Relaxed structures: TaMoS3Te

One point defect at a time was put into TaMoS3Te: Te vacancy; Ta vacancy. The perfect cell has 24 atoms. Its lattice was held, and the atoms relaxed.

TaMoS3Te (P3m1), relaxed in PBE+D3(BJ) (GPAW):
{"group": "P3m1", "cell": {"a": 3.311, "c": 12.292}, "sites": [["Mo", "1b", "1/3", "2/3", 0.7315], ["S", "1b", "1/3", "2/3", 0.1285], ["S", "1b", "1/3", "2/3", 0.3829], ["S", "1c", "2/3", "1/3", 0.6131], ["Ta", "1c", "2/3", "1/3", 0.2559], ["Te", "1c", "2/3", "1/3", 0.8881]]}

A neutral Te vacancy in TaMoS3Te (P3m1), 24-atom cell, relaxed in r2SCAN+D3(BJ) (VASP):
{"group": "P3m1", "cell": {"a": 6.671, "c": 12.615}, "sites": [["Mo", "1a", 0, 0, 0.2696], ["Mo", "3d", 0.5057, 0.0114, 0.2682], ["S", "1a", 0, 0, 0.6248], ["S", "1a", 0, 0, 0.8634], ["S", "1c", "2/3", "1/3", 0.3848], ["S", "3d", 0.1707, 0.3413, 0.3822], ["S", "3d", 0.5011, 0.0022, 0.868], ["S", "3d", 0.5016, 0.0031, 0.6208], ["Ta", "1c", "2/3", "1/3", 0.7445], ["Ta", "3d", 0.172, 0.344, 0.7439], ["Te", "3d", 0.1655, 0.331, 0.1171]]}

A neutral Te vacancy in TaMoS3Te (P3m1), 24-atom cell, relaxed in PBE+D3(BJ) (GPAW):
{"group": "P3m1", "cell": {"a": 6.621, "c": 12.292}, "sites": [["Mo", "1a", 0, 0, 0.2693], ["Mo", "3d", 0.5057, 0.0114, 0.2672], ["S", "1a", 0, 0, 0.6194], ["S", "1a", 0, 0, 0.8699], ["S", "1c", "2/3", "1/3", 0.3879], ["S", "3d", 0.1709, 0.3417, 0.3851], ["S", "3d", 0.5001, 0.0003, 0.8731], ["S", "3d", 0.501, 0.002, 0.6175], ["Ta", "1c", "2/3", "1/3", 0.7459], ["Ta", "3d", 0.1695, 0.339, 0.7445], ["Te", "3d", 0.1655, 0.3311, 0.1113]]}

A neutral Ta vacancy in TaMoS3Te (P3m1), 24-atom cell, relaxed in r2SCAN+D3(BJ) (VASP):
{"group": "P3m1", "cell": {"a": 6.671, "c": 12.615}, "sites": [["Mo", "1a", 0, 0, 0.2692], ["Mo", "3d", 0.0001, 0.5001, 0.2692], ["S", "1a", 0, 0, 0.6241], ["S", "1a", 0, 0, 0.8624], ["S", "1c", "2/3", "1/3", 0.3838], ["S", "3d", 0.0122, 0.5061, 0.8669], ["S", "3d", 0.0125, 0.5063, 0.6198], ["S", "3d", 0.1665, 0.3329, 0.3836], ["Ta", "3d", 0.1743, 0.3487, 0.7427], ["Te", "1c", "2/3", "1/3", 0.1174], ["Te", "3d", 0.1666, 0.3331, 0.1174]]}

A neutral Ta vacancy in TaMoS3Te (P3m1), 24-atom cell, relaxed in PBE+D3(BJ) (GPAW):
{"group": "P3m1", "cell": {"a": 6.621, "c": 12.292}, "sites": [["Mo", "1a", 0, 0, 0.2689], ["Mo", "3d", 0.0001, 0.5001, 0.2686], ["S", "1a", 0, 0, 0.621], ["S", "1a", 0, 0, 0.8676], ["S", "1c", "2/3", "1/3", 0.3867], ["S", "3d", 0.0085, 0.5042, 0.6169], ["S", "3d", 0.0088, 0.5044, 0.8725], ["S", "3d", 0.1666, 0.3332, 0.3867], ["Ta", "3d", 0.174, 0.348, 0.744], ["Te", "1c", "2/3", "1/3", 0.1114], ["Te", "3d", 0.1664, 0.3328, 0.1114]]}
